Relaxed structures: CuAs3O8

In CuAs3O8, one As atom in 12 (6-fold site) was replaced by P or Ge. All runs used one cell of 48 atoms, in which the atoms and the lattice relaxed.

CuAs3O8 (C2/m), relaxed in r2SCAN:
{"group": "C2/m", "cell": {"a": 8.058, "b": 5.256, "c": 7.55, "beta": 98.7}, "sites": [["As", "2c", 0, 0, 0.5], ["As", "4i", 0.1743, 0.5, 0.7042], ["Cu", "2a", 0, 0, 0], ["O", "4i", 0.2212, 0, 0.4775], ["O", "4i", 0.2253, 0, 0.0906], ["O", "8j", 0.0401, 0.2421, 0.6785]]}

CuAs3O8 (C2/m), relaxed in PBEsol:
{"group": "C2/m", "cell": {"a": 8.107, "b": 5.3, "c": 7.39, "beta": 98.68}, "sites": [["As", "2c", 0, 0, 0.5], ["As", "4i", 0.1737, 0.5, 0.7076], ["Cu", "2a", 0, 0, 0], ["O", "4i", 0.2232, 0, 0.4806], ["O", "4i", 0.2242, 0, 0.0815], ["O", "8j", 0.0387, 0.2416, 0.6854]]}

P substituting for As (6-fold site) in CuAs3O8 (C2/m), 1 in 12, relaxed in r2SCAN:
{"group": "C2/m", "cell": {"a": 15.342, "b": 10.402, "c": 10.173, "beta": 129.05}, "sites": [["As", "2a", 0, 0, 0], ["As", "4f", 0.25, 0.25, 0.5], ["As", "4i", 0.2367, 0.5, 0.6751], ["As", "4i", 0.2418, 0, 0.6828], ["As", "8j", 0.0125, 0.2549, 0.8266], ["Cu", "4h", 0, 0.2575, 0.5], ["Cu", "4i", 0.2488, 0, 0.0007], ["O", "4i", 0.1152, 0.5, 0.2076], ["O", "4i", 0.122, 0, 0.2219], ["O", "4i", 0.1847, 0.5, 0.7744], ["O", "4i", 0.1866, 0, 0.7776], ["O", "8j", 0.0623, 0.3853, 0.9616], ["O", "8j", 0.0635, 0.2592, 0.7261], ["O", "8j", 0.0679, 0.123, 0.9595], ["O", "8j", 0.1288, 0.2491, 0.2782], ["O", "8j", 0.1812, 0.3708, 0.5389], ["O", "8j", 0.1854, 0.1278, 0.5441], ["P", "2b", 0, 0.5, 0]]}

P substituting for As (6-fold site) in CuAs3O8 (C2/m), 1 in 12, relaxed in PBEsol:
{"group": "C2/m", "cell": {"a": 15.158, "b": 10.47, "c": 10.113, "beta": 128.27}, "sites": [["As", "2a", 0, 0, 0], ["As", "4f", 0.25, 0.25, 0.5], ["As", "4i", 0.236, 0.5, 0.6753], ["As", "4i", 0.2412, 0, 0.6835], ["As", "8j", 0.0129, 0.2553, 0.8261], ["Cu", "4h", 0, 0.2579, 0.5], ["Cu", "4i", 0.2453, 0, 0.9986], ["O", "4i", 0.1142, 0.5, 0.2081], ["O", "4i", 0.1215, 0, 0.2239], ["O", "4i", 0.1829, 0, 0.7776], ["O", "4i", 0.1832, 0.5, 0.777], ["O", "8j", 0.0644, 0.3858, 0.9625], ["O", "8j", 0.0658, 0.2605, 0.7244], ["O", "8j", 0.0706, 0.123, 0.9594], ["O", "8j", 0.1296, 0.249, 0.2765], ["O", "8j", 0.1783, 0.3704, 0.5381], ["O", "8j", 0.1829, 0.1278, 0.5435], ["P", "2b", 0, 0.5, 0]]}

Ge substituting for As (6-fold site) in CuAs3O8 (C2/m), 1 in 12, spin-polarized, relaxed in r2SCAN:
{"group": "C2/m", "cell": {"a": 14.215, "b": 10.588, "c": 10.078, "beta": 127.67}, "sites": [["As", "2a", 0, 0, 0], ["As", "4f", 0.25, 0.25, 0.5], ["As", "4i", 0.2266, 0.5, 0.6682], ["As", "4i", 0.2295, 0, 0.668], ["As", "8j", 0.0239, 0.2503, 0.8333], ["Cu", "4h", 0, 0.2425, 0.5], ["Cu", "4i", 0.2421, 0.5, 0.9979], ["Ge", "2b", 0, 0.5, 0], ["O", "4i", 0.1226, 0, 0.223], ["O", "4i", 0.1227, 0.5, 0.2274], ["O", "4i", 0.1697, 0.5, 0.7685], ["O", "4i", 0.1731, 0, 0.7693], ["O", "8j", 0.0771, 0.1198, 0.9652], ["O", "8j", 0.0786, 0.2462, 0.7299], ["O", "8j", 0.0802, 0.3762, 0.9655], ["O", "8j", 0.1278, 0.2498, 0.2774], ["O", "8j", 0.1717, 0.129, 0.5328], ["O", "8j", 0.1723, 0.3709, 0.5352]]}

Ge substituting for As (6-fold site) in CuAs3O8 (C2/m), 1 in 12, spin-polarized, relaxed in PBEsol:
{"group": "C2/m", "cell": {"a": 14.043, "b": 10.646, "c": 10.043, "beta": 127.08}, "sites": [["As", "2a", 0, 0, 0], ["As", "4f", 0.25, 0.25, 0.5], ["As", "4i", 0.2257, 0.5, 0.6684], ["As", "4i", 0.2288, 0, 0.6687], ["As", "8j", 0.0248, 0.2503, 0.8332], ["Cu", "4h", 0, 0.2419, 0.5], ["Cu", "4i", 0.2397, 0.5, 0.9966], ["Ge", "2b", 0, 0.5, 0], ["O", "4i", 0.1215, 0.5, 0.2287], ["O", "4i", 0.1216, 0, 0.2248], ["O", "4i", 0.1671, 0.5, 0.7695], ["O", "4i", 0.1721, 0, 0.7726], ["O", "8j", 0.0803, 0.1198, 0.9668], ["O", "8j", 0.0806, 0.2467, 0.7281], ["O", "8j", 0.0833, 0.3767, 0.9667], ["O", "8j", 0.1287, 0.2498, 0.2755], ["O", "8j", 0.1686, 0.1291, 0.532], ["O", "8j", 0.1691, 0.3707, 0.5338]]}
